Relaxed structures: Ba5Nb4O15

In Ba5Nb4O15, one Nb atom in 4 (3-fold site) was replaced by Sc, Mn or Sb. All runs used one cell of 24 atoms, in which the atoms and the lattice relaxed.

Ba5Nb4O15 (P-3m1), relaxed in SCAN+rVV10 (VASP):
{"group": "P-3m1", "cell": {"a": 5.79, "c": 11.752}, "sites": [["Ba", "1a", 0, 0, 0], ["Ba", "2d", "1/3", "2/3", 0.2092], ["Ba", "2d", "1/3", "2/3", 0.5711], ["Nb", "2c", 0, 0, 0.3175], ["Nb", "2d", "1/3", "2/3", 0.8946], ["O", "3e", 0, 0.5, 0], ["O", "6i", 0.1638, 0.3277, 0.3879], ["O", "6i", 0.1694, 0.3387, 0.8076]]}

Ba5Nb4O15 (P-3m1), relaxed in N12-SX (VASP):
{"group": "P-3m1", "cell": {"a": 5.804, "c": 11.831}, "sites": [["Ba", "1a", 0, 0, 0], ["Ba", "2d", "1/3", "2/3", 0.2086], ["Ba", "2d", "1/3", "2/3", 0.5691], ["Nb", "2c", 0, 0, 0.3147], ["Nb", "2d", "1/3", "2/3", 0.8957], ["O", "3e", 0, 0.5, 0], ["O", "6i", 0.1624, 0.3248, 0.3852], ["O", "6i", 0.1703, 0.3405, 0.8095]]}

Sc substituting for Nb (3-fold site) in Ba5Nb4O15 (P-3m1), 1 in 4, spin-polarized, relaxed in r2SCAN (our DFT code):
24
Lattice="5.8013 0 0 -2.9007 5.0241 0 0 0 12.0104" pbc="T T T"
Nb 2.901 1.675 1.221
O 1.49 0.86 2.254
O 4.312 0.86 2.254
O 2.901 3.304 2.254
Ba 0 3.349 2.468
Sc 0 0 3.532
O 0 1.658 4.74
O -1.465 4.195 4.74
O 1.465 4.195 4.74
Ba 2.901 1.675 5.187
Ba 0 3.349 6.916
O 1.426 0.823 7.407
O 4.375 0.823 7.407
O 2.901 3.378 7.407
Nb 0 0 8.226
Ba 2.901 1.675 9.506
O 0 1.702 9.724
O -1.427 4.173 9.724
O 1.427 4.173 9.724
Nb 0 3.349 10.742
Ba 0 0 11.968
O -1.442 2.517 12.001
O 1.442 2.517 12.001
O 0 5.015 12.001

Sc substituting for Nb (3-fold site) in Ba5Nb4O15 (P-3m1), 1 in 4, spin-polarized, relaxed in PBEsol (our DFT code):
24
Lattice="5.7561 0 0 -2.8781 4.985 0 0 0 11.8768" pbc="T T T"
Nb 2.878 1.662 1.225
O 1.469 0.848 2.247
O 4.288 0.848 2.247
O 2.878 3.289 2.247
Ba 0 3.323 2.458
Sc 0 0 3.557
O 0 1.701 4.678
O -1.405 4.134 4.678
O 1.405 4.134 4.678
Ba 2.878 1.662 5.142
Ba 0 3.323 6.826
O 1.427 0.824 7.302
O 4.329 0.824 7.302
O 2.878 3.337 7.302
Nb 0 0 8.128
Ba 2.878 1.662 9.392
O 0 1.676 9.602
O -1.426 4.147 9.602
O 1.426 4.147 9.602
Nb 0 3.323 10.625
Ba 0 0 11.846
O -1.433 2.496 11.863
O 1.433 2.496 11.863
O 0 4.978 11.863

Sc substituting for Nb (3-fold site) in Ba5Nb4O15 (P-3m1), 1 in 4, spin-polarized, relaxed in SCAN+rVV10 (VASP):
24
Lattice="5.7814 0 0 -2.8907 5.0069 0 0 0 11.947" pbc="T T T"
Nb 2.891 1.669 1.217
O 1.483 0.856 2.247
O 4.299 0.856 2.247
O 2.891 3.295 2.247
Ba 0 3.338 2.456
Sc 0 0 3.522
O 0 1.664 4.73
O -1.45 4.175 4.73
O 1.45 4.175 4.73
Ba 2.891 1.669 5.159
Ba 0 3.338 6.888
O 1.425 0.823 7.358
O 4.357 0.823 7.358
O 2.891 3.362 7.358
Nb 0 0 8.173
Ba 2.891 1.669 9.449
O 0 1.694 9.665
O -1.424 4.16 9.665
O 1.424 4.16 9.665
Nb 0 3.338 10.681
Ba 0 0 11.903
O -1.437 2.508 11.936
O 1.437 2.508 11.936
O 0 4.997 11.936

Sc substituting for Nb (3-fold site) in Ba5Nb4O15 (P-3m1), 1 in 4, spin-polarized, relaxed in HSE06 (our DFT code):
24
Lattice="5.7821 0 0 -2.8911 5.0075 0 0 0 12.0551" pbc="T T T"
Nb 2.891 1.669 1.21
O 1.489 0.86 2.239
O 4.293 0.86 2.239
O 2.891 3.288 2.239
Ba 0 3.338 2.448
Sc 0 0 3.509
O 0 1.63 4.752
O -1.48 4.193 4.752
O 1.48 4.193 4.752
Ba 2.891 1.669 5.228
Ba 0 3.338 6.93
O 1.415 0.817 7.464
O 4.367 0.817 7.464
O 2.891 3.374 7.464
Nb 0 0 8.28
Ba 2.891 1.669 9.548
O 0 1.701 9.778
O -1.418 4.157 9.778
O 1.418 4.157 9.778
Nb 0 3.338 10.786
Ba 0 0 12.004
O -1.436 2.509 12.044
O 1.436 2.509 12.044
O 0 4.997 12.044

Sc substituting for Nb (3-fold site) in Ba5Nb4O15 (P-3m1), 1 in 4, spin-polarized, relaxed in N12-SX (VASP):
24
Lattice="5.7955 0 0 -2.8977 5.019 0 0 0 12.0685" pbc="T T T"
Nb 2.898 1.673 1.208
O 1.496 0.864 2.235
O 4.3 0.864 2.235
O 2.898 3.292 2.235
Ba 0 3.346 2.461
Sc 0 0 3.509
O 0 1.631 4.753
O -1.485 4.203 4.753
O 1.485 4.203 4.753
Ba 2.898 1.673 5.248
Ba 0 3.346 6.944
O 1.415 0.817 7.477
O 4.38 0.817 7.477
O 2.898 3.385 7.477
Nb 0 0 8.301
Ba 2.898 1.673 9.553
O 0 1.707 9.788
O -1.419 4.166 9.788
O 1.419 4.166 9.788
Nb 0 3.346 10.804
Ba 0 0 12.017
O -1.439 2.515 12.053
O 1.439 2.515 12.053
O 0 5.008 12.053

Mn substituting for Nb (3-fold site) in Ba5Nb4O15 (P-3m1), 1 in 4, spin-polarized, relaxed in r2SCAN (our DFT code):
24
Lattice="5.7583 0 0 -2.8791 4.9868 0 0 0 11.7231" pbc="T T T"
Ba 0 0 0.046
O -1.436 2.496 0.019
O 1.436 2.496 0.019
O 0 4.983 0.019
Nb 2.879 1.662 1.304
O 1.458 0.842 2.305
O 4.301 0.842 2.305
O 2.879 3.304 2.305
Ba 0 3.325 2.442
Mn 0 0 3.706
O 0 1.522 4.487
O -1.561 4.226 4.487
O 1.561 4.226 4.487
Ba 2.879 1.662 4.945
Ba 0 3.325 6.734
O 1.421 0.821 7.15
O 4.337 0.821 7.15
O 2.879 3.346 7.15
Nb 0 0 7.991
Ba 2.879 1.662 9.292
O 0 1.688 9.458
O -1.417 4.143 9.458
O 1.417 4.143 9.458
Nb 0 3.325 10.513

Mn substituting for Nb (3-fold site) in Ba5Nb4O15 (P-3m1), 1 in 4, spin-polarized, relaxed in PBEsol (our DFT code):
24
Lattice="5.7118 0 0 -2.8559 4.9466 0 0 0 11.6111" pbc="T T T"
Ba 0 0 0.049
O -1.426 2.474 0.025
O 1.426 2.474 0.025
O 0 4.945 0.025
Nb 2.856 1.649 1.297
O 1.434 0.828 2.298
O 4.278 0.828 2.298
O 2.856 3.291 2.298
Ba 0 3.298 2.437
Mn 0 0 3.672
O 0 1.52 4.454
O -1.539 4.186 4.454
O 1.539 4.186 4.454
Ba 2.856 1.649 4.896
Ba 0 3.298 6.646
O 1.423 0.821 7.065
O 4.289 0.821 7.065
O 2.856 3.304 7.065
Nb 0 0 7.905
Ba 2.856 1.649 9.186
O 0 1.664 9.362
O -1.415 4.115 9.362
O 1.415 4.115 9.362
Nb 0 3.298 10.411

Mn substituting for Nb (3-fold site) in Ba5Nb4O15 (P-3m1), 1 in 4, spin-polarized, relaxed in HSE06 (our DFT code) (doubtful: the run may have ended in a false, metastable or unconverged electronic or spin state):
24
Lattice="5.7448 0 0 -2.8724 4.9751 0 0 0 11.7187" pbc="T T T"
Ba 0 0 0.045
O -1.43 2.491 0.015
O 1.43 2.491 0.015
O 0 4.969 0.015
Nb 2.872 1.658 1.299
O 1.462 0.844 2.289
O 4.283 0.844 2.289
O 2.872 3.287 2.289
Ba 0 3.317 2.432
Mn 0 0 3.694
O 0 1.522 4.474
O -1.554 4.214 4.474
O 1.554 4.214 4.474
Ba 2.872 1.658 4.953
Ba 0 3.317 6.739
O 1.411 0.814 7.164
O 4.334 0.814 7.164
O 2.872 3.346 7.164
Nb 0 0 8.004
Ba 2.872 1.658 9.293
O 0 1.689 9.463
O -1.409 4.131 9.463
O 1.409 4.131 9.463
Nb 0 3.317 10.513

Sb substituting for Nb (3-fold site) in Ba5Nb4O15 (P-3m1), 1 in 4, relaxed in r2SCAN (our DFT code):
24
Lattice="5.8069 0 0 -2.9034 5.0289 0 0 0 11.8639" pbc="T T T"
Ba 0 0 0.008
O 2.903 0.023 0.036
O 1.472 2.503 0.036
O 4.335 2.503 0.036
Nb 2.903 1.676 1.213
O 1.452 0.838 2.292
O 4.355 0.838 2.292
O 2.903 3.352 2.292
Ba 0 3.353 2.525
Sb 0 0 3.659
O 0 1.675 4.563
O -1.453 4.191 4.563
O 1.453 4.191 4.563
Ba 2.903 1.676 5.047
Ba 0 3.353 6.623
O 1.427 0.824 7.302
O 4.38 0.824 7.302
O 2.903 3.381 7.302
Nb 0 0 8.101
Ba 2.903 1.676 9.368
O 0 1.705 9.637
O -1.427 4.176 9.637
O 1.427 4.176 9.637
Nb 0 3.353 10.606

Sb substituting for Nb (3-fold site) in Ba5Nb4O15 (P-3m1), 1 in 4, relaxed in PBEsol (our DFT code):
24
Lattice="5.7691 0 0 -2.8846 4.9962 0 0 0 11.7704" pbc="T T T"
Ba 0 0 -0.001
O 2.885 0.018 0.027
O 1.458 2.489 0.027
O 4.311 2.489 0.027
Nb 2.885 1.665 1.203
O 1.441 0.832 2.272
O 4.328 0.832 2.272
O 2.885 3.332 2.272
Ba 0 3.331 2.51
Sb 0 0 3.648
O 0 1.686 4.546
O -1.425 4.153 4.546
O 1.425 4.153 4.546
Ba 2.885 1.665 5.029
Ba 0 3.331 6.589
O 1.428 0.825 7.234
O 4.341 0.825 7.234
O 2.885 3.347 7.234
Nb 0 0 8.038
Ba 2.885 1.665 9.282
O 0 1.683 9.549
O -1.427 4.155 9.549
O 1.427 4.155 9.549
Nb 0 3.331 10.524

Sb substituting for Nb (3-fold site) in Ba5Nb4O15 (P-3m1), 1 in 4, relaxed in SCAN+rVV10 (VASP):
24
Lattice="5.7859 0 0 -2.893 5.0108 0 0 0 11.791" pbc="T T T"
Ba 0 0 0.003
O 2.893 0.022 0.034
O 1.466 2.494 0.034
O 4.32 2.494 0.034
Nb 2.893 1.67 1.209
O 1.444 0.834 2.282
O 4.342 0.834 2.282
O 2.893 3.344 2.282
Ba 0 3.341 2.513
Sb 0 0 3.644
O 0 1.678 4.546
O -1.44 4.172 4.546
O 1.44 4.172 4.546
Ba 2.893 1.67 5.021
Ba 0 3.341 6.596
O 1.425 0.823 7.248
O 4.361 0.823 7.248
O 2.893 3.365 7.248
Nb 0 0 8.044
Ba 2.893 1.67 9.305
O 0 1.696 9.569
O -1.424 4.163 9.569
O 1.424 4.163 9.569
Nb 0 3.341 10.538

Sb substituting for Nb (3-fold site) in Ba5Nb4O15 (P-3m1), 1 in 4, relaxed in HSE06 (our DFT code):
24
Lattice="5.788 0 0 -2.894 5.0125 0 0 0 11.8641" pbc="T T T"
Ba 0 0 0.013
O 2.894 0.026 0.041
O 1.469 2.493 0.041
O 4.319 2.493 0.041
Nb 2.894 1.671 1.203
O 1.449 0.837 2.282
O 4.339 0.837 2.282
O 2.894 3.339 2.282
Ba 0 3.342 2.525
Sb 0 0 3.638
O 0 1.665 4.547
O -1.452 4.18 4.547
O 1.452 4.18 4.547
Ba 2.894 1.671 5.043
Ba 0 3.342 6.595
O 1.416 0.817 7.319
O 4.372 0.817 7.319
O 2.894 3.378 7.319
Nb 0 0 8.116
Ba 2.894 1.671 9.366
O 0 1.705 9.654
O -1.418 4.16 9.654
O 1.418 4.16 9.654
Nb 0 3.342 10.612

Sb substituting for Nb (3-fold site) in Ba5Nb4O15 (P-3m1), 1 in 4, relaxed in N12-SX (VASP):
24
Lattice="5.8035 0 0 -2.9017 5.026 0 0 0 11.8809" pbc="T T T"
Ba 0 0 0.008
O 2.902 0.026 0.037
O 1.473 2.5 0.037
O 4.33 2.5 0.037
Nb 2.902 1.675 1.199
O 1.457 0.841 2.276
O 4.347 0.841 2.276
O 2.902 3.344 2.276
Ba 0 3.351 2.537
Sb 0 0 3.634
O 0 1.675 4.553
O -1.451 4.189 4.553
O 1.451 4.189 4.553
Ba 2.902 1.675 5.068
Ba 0 3.351 6.611
O 1.416 0.818 7.336
O 4.387 0.818 7.336
O 2.902 3.391 7.336
Nb 0 0 8.139
Ba 2.902 1.675 9.373
O 0 1.712 9.668
O -1.419 4.17 9.668
O 1.419 4.17 9.668
Nb 0 3.351 10.632
